Relaxed structures: Co2AlSi2

In Co2AlSi2, one Al atom in 6 was replaced by Sb, Pt or Au. All runs used one cell of 30 atoms, in which the atoms and the lattice relaxed.

Sb substituting for Al in Co2AlSi2 (P-3m1), 1 in 6, relaxed in r2SCAN:
{"group": "P-31m", "cell": {"a": 6.822, "c": 9.171}, "sites": [["Al", "1b", 0, 0, 0.5], ["Al", "2c", "1/3", "2/3", 0], ["Al", "2d", "1/3", "2/3", 0.5], ["Co", "6k", 0, 0.3333, 0.5803], ["Co", "6k", 0, 0.3368, 0.0811], ["Sb", "1a", 0, 0, 0], ["Si", "6k", 0, 0.3294, 0.328], ["Si", "6k", 0, 0.3481, 0.8216]]}

Sb substituting for Al in Co2AlSi2 (P-3m1), 1 in 6, relaxed in PBEsol:
{"group": "P-31m", "cell": {"a": 6.826, "c": 9.163}, "sites": [["Al", "1b", 0, 0, 0.5], ["Al", "2c", "1/3", "2/3", 0], ["Al", "2d", "1/3", "2/3", 0.5], ["Co", "6k", 0, 0.3333, 0.5801], ["Co", "6k", 0, 0.3369, 0.0808], ["Sb", "1a", 0, 0, 0], ["Si", "6k", 0, 0.329, 0.3279], ["Si", "6k", 0, 0.3482, 0.8218]]}

Pt substituting for Al in Co2AlSi2 (P-3m1), 1 in 6, relaxed in r2SCAN:
{"group": "P-31m", "cell": {"a": 6.793, "c": 9.159}, "sites": [["Al", "1b", 0, 0, 0.5], ["Al", "2c", "1/3", "2/3", 0], ["Al", "2d", "1/3", "2/3", 0.5], ["Co", "6k", 0, 0.332, 0.5807], ["Co", "6k", 0, 0.3436, 0.0829], ["Pt", "1a", 0, 0, 0], ["Si", "6k", 0, 0.3258, 0.827], ["Si", "6k", 0, 0.3381, 0.3267]]}

Pt substituting for Al in Co2AlSi2 (P-3m1), 1 in 6, relaxed in PBEsol:
{"group": "P-31m", "cell": {"a": 6.792, "c": 9.156}, "sites": [["Al", "1b", 0, 0, 0.5], ["Al", "2c", "1/3", "2/3", 0], ["Al", "2d", "1/3", "2/3", 0.5], ["Co", "6k", 0, 0.332, 0.5807], ["Co", "6k", 0, 0.3442, 0.0828], ["Pt", "1a", 0, 0, 0], ["Si", "6k", 0, 0.3243, 0.8274], ["Si", "6k", 0, 0.3385, 0.3268]]}

Au substituting for Al in Co2AlSi2 (P-3m1), 1 in 6, relaxed in r2SCAN:
{"group": "P-31m", "cell": {"a": 6.807, "c": 9.169}, "sites": [["Al", "1b", 0, 0, 0.5], ["Al", "2c", "1/3", "2/3", 0], ["Al", "2d", "1/3", "2/3", 0.5], ["Au", "1a", 0, 0, 0], ["Co", "6k", 0, 0.3319, 0.5803], ["Co", "6k", 0, 0.3422, 0.083], ["Si", "6k", 0, 0.3355, 0.327], ["Si", "6k", 0, 0.3361, 0.8253]]}

Au substituting for Al in Co2AlSi2 (P-3m1), 1 in 6, relaxed in PBEsol:
{"group": "P-31m", "cell": {"a": 6.805, "c": 9.166}, "sites": [["Al", "1b", 0, 0, 0.5], ["Al", "2c", "1/3", "2/3", 0], ["Al", "2d", "1/3", "2/3", 0.5], ["Au", "1a", 0, 0, 0], ["Co", "6k", 0, 0.3319, 0.5802], ["Co", "6k", 0, 0.3427, 0.0829], ["Si", "6k", 0, 0.3347, 0.8257], ["Si", "6k", 0, 0.3358, 0.3271]]}
